Computed properties of Mo3Hf2Ta3C8 (P2/m)

Mo3Hf2Ta3C8 was derived from Cr3Hf2Ta3C8 (P2/m; itself made from TaC by substitution) by replacing Cr by Mo.

PBEsol: plane-wave DFT, gave the structure
HSE06: hybrid DFT, at the PBEsol geometry
MACE-MPA-0: machine-learned potential, relaxed for itself

Computing times, on virtual CPUs of a shared AMD EPYC server
Method | k-points | One run
PBEsol | 6×10×3 | 67 s on 1 CPU
r2SCAN | 6×10×3 | 71 s on 1 CPU
HSE06 | 6×10×3 | 3.1 min on 8 CPUs
HSE12s | 6×10×3 | 56 s on 8 CPUs
MACE-MPA-0 | n/a | under 1 s on 1 CPU
One run is the wall time to compute the 16-atom cell from scratch, at fixed geometry with those k-points, plus any analysis of its bands, orbitals and charges, which differs between methods.

A machine-learned potential finds that this structure, once disturbed, distorts and gains at least 8 meV per atom. PBEsol: This metal's phonons change too much with the k-mesh or smearing to give. The formation energy's elemental references include diamond-cubic C. HSE06 tends to make a metal's bands too wide and its moments too large, so a GGA is often nearer to measurement. The density of states is a broadened average over interpolated bands, and can be 20% or more from the value at the Fermi level itself.

The crystal is monoclinic (P2/m). Its primitive cell in POSCAR format:
Mo3Hf2Ta3C8
1.0
-0.9675 0 -5.3563
0 3.1361 0
10.3707 0 -0.027
C Mo Hf Ta
8 3 2 3
Direct
0.8781 0 0.1232
0.1219 0 0.8768
0.3784 0 0.6204
0.6216 0 0.3796
0.3723 0.5 0.1251
0.6277 0.5 0.8749
0.869 0.5 0.6221
0.131 0.5 0.3779
0 0 0.5
0 0.5 0
0.5 0.5 0.5
0.7519 0.5 0.2524
0.2481 0.5 0.7476
0.249 0 0.2495
0.5 0 0
0.751 0 0.7505

Property | Method and value
Formation energy (eV/atom) | PBEsol gives −0.516, MACE-MPA-0 gives −0.489
Volume per atom (Å³) | PBEsol gives 10.89, MACE-MPA-0 gives 11.17
Bulk modulus (GPa) | MACE-MPA-0 gives 342
Density of states within 0.4 eV of E_F (states/eV per atom) | PBEsol gives 0.33, HSE06 gives 0.25
Shear modulus (GPa) | MACE-MPA-0 gives 195

It has no band gap in PBEsol. It has none in HSE06 or HSE12s either.

At 0 K, PBEsol finds it unstable, with imaginary vibration at the zone centre (down to 165i cm⁻¹).